Computed properties of Zr3Ni2Si3Ge (Cm)

This crystal was derived from Hf3Ni2Si4 (C2/m) by replacing 25% of the Si by Ge in an ordered pattern, then replacing Hf by Zr.

Our DFT code relaxed the cell in r2SCAN, with our DFT code's soft PAW datasets, plane waves to 500 eV, Gaussian smearing of 0.1 eV. A copy was also relaxed with the hybrid HSE06 (our DFT code) and the machine-learned potential PET-OMat-S.

Computing times, on virtual CPUs of a shared AMD EPYC server
Method | k-points | One run
r2SCAN (our DFT code) | 9×9×4 | 2.6 min on 1 CPU
r2SCAN (VASP) | 9×9×4 | not given
r2SCAN+rVV10 (our DFT code) | 9×9×4 | 1.9 min on 1 CPU
r2SCAN-L (VASP) | 9×9×4 | not given
HSE06 (our DFT code) | 9×9×4 | 2.6 min on 6 CPUs
PET-OMat-S | n/a | under 1 s on 1 CPU
PBEsol+DMFT (w2dynamics) | 10×10×4 | not given
One run is the wall time to compute the 9-atom cell from scratch, at fixed geometry with those k-points, plus any analysis of its bands, orbitals and charges, which differs between methods. DMFT's k-points and times are for primitive cells, which can have fewer atoms, and one run covers its bands and all the iterations of its loop.

The properties listed below are for a state with no moment on Ni. HSE06 tends to make a metal's bands too wide and its moments too large, so a GGA is often nearer to measurement. The density of states is a broadened average over interpolated bands, and can be 20% or more from the value at the Fermi level itself.

data_Zr3Ni2Si3Ge
_symmetry_space_group_name_H-M 'Cm'
_symmetry_Int_Tables_number 8
_cell_length_a 9.729
_cell_length_b 3.953
_cell_length_c 7.71
_cell_angle_alpha 90
_cell_angle_beta 108.98
_cell_angle_gamma 90
loop_
_atom_site_label
_atom_site_fract_x
_atom_site_fract_y
_atom_site_fract_z
Ge1 0.9044 0 0.5832
Si1 0.102 0 0.416
Si2 0.7205 0 0.0683
Si3 0.2799 0 0.9331
Ni1 0.6633 0 0.3238
Ni2 0.3272 0 0.6722
Zr1 0.0009 0 0.0034
Zr2 0.6303 0 0.6942
Zr3 0.3715 0 0.3059

Property | r2SCAN | HSE06 | PET-OMat-S
Formation energy (eV/atom) | −0.843 | −0.893 | −0.802
Volume per atom (Å³) | 15.58 | 15.46 | 15.76
Bulk modulus (GPa) | n/a | n/a | 147
Density of states at E_F (states/eV per atom) | 0.35 | 0.26 | n/a

It has no band gap in r2SCAN, and the states at the Fermi level are mainly Zr d and Ni d. It has none in HSE06 either. Dynamical mean-field theory (PBEsol+DMFT in w2dynamics; U = 8.5 eV and J = 0.93 eV on Ni d) describes the paramagnet at 600 K. Such results depend on U and J. The paramagnet is a Fermi liquid. It has a mass enhancement of 1.1 and no large unscreened d moment.

At 0 K, PET-OMat-S finds no imaginary vibration in a supercell of 72 atoms.